Relaxed structures: MnCo5Tl6

Biaxial strain was applied to MnCo5Tl6 in the (001) plane. Positive strain is tensile. The atoms and the rest of the lattice relaxed, so that the only stress is the imposed one.

MnCo5Tl6 (Cmmm), spin-polarized, relaxed in r2SCAN (doubtful):
{"group": "Cmmm", "cell": {"a": 4.498, "b": 14.255, "c": 6.625}, "sites": [["Co", "2d", 0, 0, 0.5], ["Co", "4i", 0, 0.3574, 0], ["Co", "4j", 0, 0.3324, 0.5], ["Mn", "2a", 0, 0, 0], ["Tl", "4l", 0, 0.5, 0.2733], ["Tl", "8n", 0, 0.1717, 0.2531]]}

MnCo5Tl6 (Cmmm), spin-polarized, relaxed in HSE06 (doubtful):
{"group": "Cmmm", "cell": {"a": 4.624, "b": 14.965, "c": 7.037}, "sites": [["Co", "2d", 0, 0, 0.5], ["Co", "4i", 0, 0.3592, 0], ["Co", "4j", 0, 0.3305, 0.5], ["Mn", "2a", 0, 0, 0], ["Tl", "4l", 0, 0.5, 0.2749], ["Tl", "8n", 0, 0.1718, 0.2465]]}

MnCo5Tl6 (Cmmm), -1% biaxial strain in the (001) plane, spin-polarized, relaxed in PBEsol:
{"group": "Cmmm", "cell": {"a": 4.408, "b": 13.48, "c": 6.493}, "sites": [["Co", "2d", 0, 0, 0.5], ["Co", "4i", 0, 0.3479, 0], ["Co", "4j", 0, 0.3349, 0.5], ["Mn", "2a", 0, 0, 0], ["Tl", "4l", 0, 0.5, 0.2625], ["Tl", "8n", 0, 0.1708, 0.2515]]}

MnCo5Tl6 (Cmmm), -1% biaxial strain in the (001) plane, spin-polarized, relaxed in r2SCAN (doubtful):
{"group": "Cmmm", "cell": {"a": 4.447, "b": 14.133, "c": 6.721}, "sites": [["Co", "2d", 0, 0, 0.5], ["Co", "4i", 0, 0.359, 0], ["Co", "4j", 0, 0.3321, 0.5], ["Mn", "2a", 0, 0, 0], ["Tl", "4l", 0, 0.5, 0.2749], ["Tl", "8n", 0, 0.1714, 0.253]]}

MnCo5Tl6 (Cmmm), -1% biaxial strain in the (001) plane, spin-polarized, relaxed in HSE06 (doubtful):
{"group": "Cmmm", "cell": {"a": 4.741, "b": 14.699, "c": 6.956}, "sites": [["Co", "2d", 0, 0, 0.5], ["Co", "4i", 0, 0.3521, 0], ["Co", "4j", 0, 0.3304, 0.5], ["Mn", "2a", 0, 0, 0], ["Tl", "4l", 0, 0.5, 0.272], ["Tl", "8n", 0, 0.1717, 0.2482]]}

MnCo5Tl6 (Cmmm), +1% biaxial strain in the (001) plane, spin-polarized, relaxed in PBEsol:
{"group": "Cmmm", "cell": {"a": 4.497, "b": 13.752, "c": 6.331}, "sites": [["Co", "2d", 0, 0, 0.5], ["Co", "4i", 0, 0.3477, 0], ["Co", "4j", 0, 0.3351, 0.5], ["Mn", "2a", 0, 0, 0], ["Tl", "4l", 0, 0.5, 0.2615], ["Tl", "8n", 0, 0.1712, 0.2512]]}

MnCo5Tl6 (Cmmm), +1% biaxial strain in the (001) plane, spin-polarized, relaxed in r2SCAN (doubtful):
{"group": "Cmmm", "cell": {"a": 4.537, "b": 14.418, "c": 6.54}, "sites": [["Co", "2d", 0, 0, 0.5], ["Co", "4i", 0, 0.3562, 0], ["Co", "4j", 0, 0.3325, 0.5], ["Mn", "2a", 0, 0, 0], ["Tl", "4l", 0, 0.5, 0.2719], ["Tl", "8n", 0, 0.1718, 0.253]]}

MnCo5Tl6 (Cmmm), +1% biaxial strain in the (001) plane, spin-polarized, relaxed in HSE06 (doubtful):
{"group": "Cmmm", "cell": {"a": 4.836, "b": 14.996, "c": 6.737}, "sites": [["Co", "2d", 0, 0, 0.5], ["Co", "4i", 0, 0.35, 0], ["Co", "4j", 0, 0.3316, 0.5], ["Mn", "2a", 0, 0, 0], ["Tl", "4l", 0, 0.5, 0.2678], ["Tl", "8n", 0, 0.172, 0.2489]]}

MnCo5Tl6 (Cmmm), +2% biaxial strain in the (001) plane, spin-polarized, relaxed in PBEsol:
{"group": "Cmmm", "cell": {"a": 4.541, "b": 13.888, "c": 6.256}, "sites": [["Co", "2d", 0, 0, 0.5], ["Co", "4i", 0, 0.3476, 0], ["Co", "4j", 0, 0.3351, 0.5], ["Mn", "2a", 0, 0, 0], ["Tl", "4l", 0, 0.5, 0.261], ["Tl", "8n", 0, 0.1714, 0.251]]}

MnCo5Tl6 (Cmmm), +2% biaxial strain in the (001) plane, spin-polarized, relaxed in r2SCAN (doubtful):
{"group": "Cmmm", "cell": {"a": 4.582, "b": 14.561, "c": 6.472}, "sites": [["Co", "2d", 0, 0, 0.5], ["Co", "4i", 0, 0.3552, 0], ["Co", "4j", 0, 0.3326, 0.5], ["Mn", "2a", 0, 0, 0], ["Tl", "4l", 0, 0.5, 0.2705], ["Tl", "8n", 0, 0.172, 0.2528]]}

MnCo5Tl6 (Cmmm), +2% biaxial strain in the (001) plane, spin-polarized, relaxed in HSE06 (doubtful):
{"group": "Cmmm", "cell": {"a": 4.884, "b": 15.144, "c": 6.647}, "sites": [["Co", "2d", 0, 0, 0.5], ["Co", "4i", 0, 0.349, 0], ["Co", "4j", 0, 0.3321, 0.5], ["Mn", "2a", 0, 0, 0], ["Tl", "4l", 0, 0.5, 0.2662], ["Tl", "8n", 0, 0.1722, 0.2491]]}

MnCo5Tl6 (Cmmm), +2% biaxial strain in the (001) plane, other dimensions held, spin-polarized, relaxed in PBEsol:
{"group": "Cmmm", "cell": {"a": 4.541, "b": 13.888, "c": 6.412}, "sites": [["Co", "2d", 0, 0, 0.5], ["Co", "4i", 0, 0.3497, 0], ["Co", "4j", 0, 0.3352, 0.5], ["Mn", "2a", 0, 0, 0], ["Tl", "4l", 0, 0.5, 0.2629], ["Tl", "8n", 0, 0.1714, 0.2515]]}

MnCo5Tl6 (Cmmm), +2% biaxial strain in the (001) plane, other dimensions held, spin-polarized, relaxed in r2SCAN (doubtful):
{"group": "Cmmm", "cell": {"a": 4.582, "b": 14.561, "c": 6.631}, "sites": [["Co", "2d", 0, 0, 0.5], ["Co", "4i", 0, 0.359, 0], ["Co", "4j", 0, 0.3323, 0.5], ["Mn", "2a", 0, 0, 0], ["Tl", "4l", 0, 0.5, 0.2738], ["Tl", "8n", 0, 0.1718, 0.2525]]}

MnCo5Tl6 (Cmmm), +2% biaxial strain in the (001) plane, other dimensions held, spin-polarized, relaxed in HSE06 (doubtful):
{"group": "Cmmm", "cell": {"a": 4.884, "b": 15.144, "c": 6.771}, "sites": [["Co", "2d", 0, 0, 0.5], ["Co", "4i", 0, 0.3517, 0], ["Co", "4j", 0, 0.3318, 0.5], ["Mn", "2a", 0, 0, 0], ["Tl", "4l", 0, 0.5, 0.2686], ["Tl", "8n", 0, 0.1724, 0.2487]]}
